Relaxed structures: HfZrNb2

Superlattices of HfZrNb2 and HfScNb2 were built with (001) interfaces. Each has n planes of Zr and then n of Sc, and n was varied. Indices refer to the conventional cell of the ordered crystal (Cmm2). Each stands free: its atoms and lattice relaxed, so the two kinds of layer share one in-plane lattice. The two pure crystals are given unstrained, in the same structure.

HfZrNb2 (Cmm2), unstable to distortion according to a learned potential, relaxed in r2SCAN (our DFT code):
{"group": "Cmm2", "cell": {"a": 3.359, "b": 5.041, "c": 9.594}, "sites": [["Hf", "2a", 0, 0, 0.9988], ["Nb", "2a", 0, 0, 0.463], ["Nb", "2b", 0, 0.5, 0.2455], ["Zr", "2b", 0, 0.5, 0.7125]]}

HfZrNb2 (Cmm2), unstable to distortion according to a learned potential, relaxed in PBEsol (our DFT code):
{"group": "Cmm2", "cell": {"a": 3.311, "b": 4.948, "c": 9.552}, "sites": [["Hf", "2a", 0, 0, 0.9973], ["Nb", "2a", 0, 0, 0.465], ["Nb", "2b", 0, 0.5, 0.2439], ["Zr", "2b", 0, 0.5, 0.7134]]}

HfZrNb2 (Cmm2), unstable to distortion according to a learned potential, relaxed in vdW-DF2 (VASP):
{"group": "Cmm2", "cell": {"a": 3.426, "b": 5.103, "c": 9.843}, "sites": [["Hf", "2a", 0, 0, 0.9973], ["Nb", "2a", 0, 0, 0.4647], ["Nb", "2b", 0, 0.5, 0.2434], ["Zr", "2b", 0, 0.5, 0.7143]]}

HfZrNb2 (Cmm2), unstable to distortion according to a learned potential, relaxed in HSE06 (our DFT code):
{"group": "Cmm2", "cell": {"a": 3.348, "b": 5.094, "c": 9.539}, "sites": [["Hf", "2a", 0, 0, 0.0004], ["Nb", "2a", 0, 0, 0.4616], ["Nb", "2b", 0, 0.5, 0.2481], ["Zr", "2b", 0, 0.5, 0.7096]]}

Hf2ZrScNb4 (Cmm2), 1 + 1 superlattice, unstable to distortion according to a learned potential, relaxed in r2SCAN (our DFT code):
{"group": "Cmm2", "cell": {"a": 3.378, "b": 5.032, "c": 19.184}, "sites": [["Hf", "2a", 0, 0, 0.5008], ["Hf", "2a", 0, 0, 0.9987], ["Nb", "2a", 0, 0, 0.2292], ["Nb", "2a", 0, 0, 0.7321], ["Nb", "2b", 0, 0.5, 0.122], ["Nb", "2b", 0, 0.5, 0.6231], ["Sc", "2b", 0, 0.5, 0.3575], ["Zr", "2b", 0, 0.5, 0.8563]]}

Hf2ZrScNb4 (Cmm2), 1 + 1 superlattice, unstable to distortion according to a learned potential, relaxed in PBEsol (our DFT code):
{"group": "Cmm2", "cell": {"a": 3.327, "b": 4.942, "c": 19.102}, "sites": [["Hf", "2a", 0, 0, 0.5002], ["Hf", "2a", 0, 0, 0.9979], ["Nb", "2a", 0, 0, 0.23], ["Nb", "2a", 0, 0, 0.7333], ["Nb", "2b", 0, 0.5, 0.1213], ["Nb", "2b", 0, 0.5, 0.6225], ["Sc", "2b", 0, 0.5, 0.3574], ["Zr", "2b", 0, 0.5, 0.857]]}

Hf2ZrScNb4 (Cmm2), 1 + 1 superlattice, unstable to distortion according to a learned potential, relaxed in vdW-DF2 (VASP):
{"group": "Cmm2", "cell": {"a": 3.437, "b": 5.085, "c": 19.666}, "sites": [["Hf", "2a", 0, 0, 0.499], ["Hf", "2a", 0, 0, 0.9981], ["Nb", "2a", 0, 0, 0.2312], ["Nb", "2a", 0, 0, 0.7327], ["Nb", "2b", 0, 0.5, 0.1217], ["Nb", "2b", 0, 0.5, 0.6215], ["Sc", "2b", 0, 0.5, 0.3582], ["Zr", "2b", 0, 0.5, 0.8574]]}

Hf2ZrScNb4 (Cmm2), 1 + 1 superlattice, unstable to distortion according to a learned potential, relaxed in HSE06 (our DFT code):
{"group": "Cmm2", "cell": {"a": 3.371, "b": 5.094, "c": 19.075}, "sites": [["Hf", "2a", 0, 0, 0.5018], ["Hf", "2a", 0, 0, 0.9994], ["Nb", "2a", 0, 0, 0.2278], ["Nb", "2a", 0, 0, 0.7314], ["Nb", "2b", 0, 0.5, 0.1233], ["Nb", "2b", 0, 0.5, 0.6247], ["Sc", "2b", 0, 0.5, 0.3563], ["Zr", "2b", 0, 0.5, 0.855]]}

Hf2ZrScNb4 (Cmm2), 2 + 2 superlattice, unstable to distortion according to a learned potential, relaxed in r2SCAN (our DFT code):
{"group": "Cmm2", "cell": {"a": 3.376, "b": 5.055, "c": 38.281}, "sites": [["Hf", "2a", 0, 0, 0.2498], ["Hf", "2a", 0, 0, 0.5008], ["Hf", "2a", 0, 0, 0.75], ["Hf", "2a", 0, 0, 0.9989], ["Nb", "2a", 0, 0, 0.1141], ["Nb", "2a", 0, 0, 0.3648], ["Nb", "2a", 0, 0, 0.6163], ["Nb", "2a", 0, 0, 0.8657], ["Nb", "2b", 0, 0.5, 0.0607], ["Nb", "2b", 0, 0.5, 0.3112], ["Nb", "2b", 0, 0.5, 0.562], ["Nb", "2b", 0, 0.5, 0.8115], ["Sc", "2b", 0, 0.5, 0.1785], ["Sc", "2b", 0, 0.5, 0.429], ["Zr", "2b", 0, 0.5, 0.6785], ["Zr", "2b", 0, 0.5, 0.9279]]}

Hf2ZrScNb4 (Cmm2), 2 + 2 superlattice, unstable to distortion according to a learned potential, relaxed in PBEsol (our DFT code):
{"group": "Cmm2", "cell": {"a": 3.331, "b": 4.916, "c": 38.329}, "sites": [["Hf", "2a", 0, 0, 0.0014], ["Hf", "2a", 0, 0, 0.2504], ["Hf", "2a", 0, 0, 0.4995], ["Hf", "2a", 0, 0, 0.7505], ["Nb", "2a", 0, 0, 0.1338], ["Nb", "2a", 0, 0, 0.383], ["Nb", "2a", 0, 0, 0.6344], ["Nb", "2a", 0, 0, 0.8852], ["Nb", "2b", 0, 0.5, 0.1891], ["Nb", "2b", 0, 0.5, 0.4384], ["Nb", "2b", 0, 0.5, 0.6893], ["Nb", "2b", 0, 0.5, 0.9399], ["Sc", "2b", 0, 0.5, 0.5708], ["Sc", "2b", 0, 0.5, 0.8215], ["Zr", "2b", 0, 0.5, 0.072], ["Zr", "2b", 0, 0.5, 0.3213]]}

Hf2ZrScNb4 (Cmm2), 2 + 2 superlattice, unstable to distortion according to a learned potential, relaxed in vdW-DF2 (VASP):
{"group": "Cmm2", "cell": {"a": 3.433, "b": 5.081, "c": 39.414}, "sites": [["Hf", "2a", 0, 0, 0.2491], ["Hf", "2a", 0, 0, 0.4995], ["Hf", "2a", 0, 0, 0.7493], ["Hf", "2a", 0, 0, 0.999], ["Nb", "2a", 0, 0, 0.1157], ["Nb", "2a", 0, 0, 0.3657], ["Nb", "2a", 0, 0, 0.6163], ["Nb", "2a", 0, 0, 0.8663], ["Nb", "2b", 0, 0.5, 0.0607], ["Nb", "2b", 0, 0.5, 0.3107], ["Nb", "2b", 0, 0.5, 0.5608], ["Nb", "2b", 0, 0.5, 0.8108], ["Sc", "2b", 0, 0.5, 0.1793], ["Sc", "2b", 0, 0.5, 0.4292], ["Zr", "2b", 0, 0.5, 0.6787], ["Zr", "2b", 0, 0.5, 0.9287]]}

Hf2ZrScNb4 (Cmm2), 2 + 2 superlattice, unstable to distortion according to a learned potential, relaxed in HSE06 (our DFT code):
{"group": "Cmm2", "cell": {"a": 3.374, "b": 5.097, "c": 38.163}, "sites": [["Hf", "2a", 0, 0, 0.0005], ["Hf", "2a", 0, 0, 0.2498], ["Hf", "2a", 0, 0, 0.4988], ["Hf", "2a", 0, 0, 0.7495], ["Nb", "2a", 0, 0, 0.1346], ["Nb", "2a", 0, 0, 0.384], ["Nb", "2a", 0, 0, 0.6357], ["Nb", "2a", 0, 0, 0.8863], ["Nb", "2b", 0, 0.5, 0.1881], ["Nb", "2b", 0, 0.5, 0.4375], ["Nb", "2b", 0, 0.5, 0.6881], ["Nb", "2b", 0, 0.5, 0.9387], ["Sc", "2b", 0, 0.5, 0.5716], ["Sc", "2b", 0, 0.5, 0.822], ["Zr", "2b", 0, 0.5, 0.0729], ["Zr", "2b", 0, 0.5, 0.3222]]}

HfScNb2 (Cmm2), unstable to distortion according to a learned potential, relaxed in PBEsol (our DFT code):
{"group": "Cmm2", "cell": {"a": 3.345, "b": 4.909, "c": 9.595}, "sites": [["Hf", "2a", 0, 0, 0.9988], ["Nb", "2a", 0, 0, 0.4616], ["Nb", "2b", 0, 0.5, 0.2433], ["Sc", "2b", 0, 0.5, 0.7161]]}

HfScNb2 (Cmm2), unstable to distortion according to a learned potential, relaxed in vdW-DF2 (VASP):
{"group": "Cmm2", "cell": {"a": 3.448, "b": 5.05, "c": 9.855}, "sites": [["Hf", "2a", 0, 0, 0.9966], ["Nb", "2a", 0, 0, 0.463], ["Nb", "2b", 0, 0.5, 0.2427], ["Sc", "2b", 0, 0.5, 0.7173]]}

HfScNb2 (Cmm2), unstable to distortion according to a learned potential, relaxed in HSE06 (our DFT code):
{"group": "Cmm2", "cell": {"a": 3.397, "b": 5.099, "c": 9.539}, "sites": [["Hf", "2a", 0, 0, 0.0025], ["Nb", "2a", 0, 0, 0.4559], ["Nb", "2b", 0, 0.5, 0.2481], ["Sc", "2b", 0, 0.5, 0.7132]]}
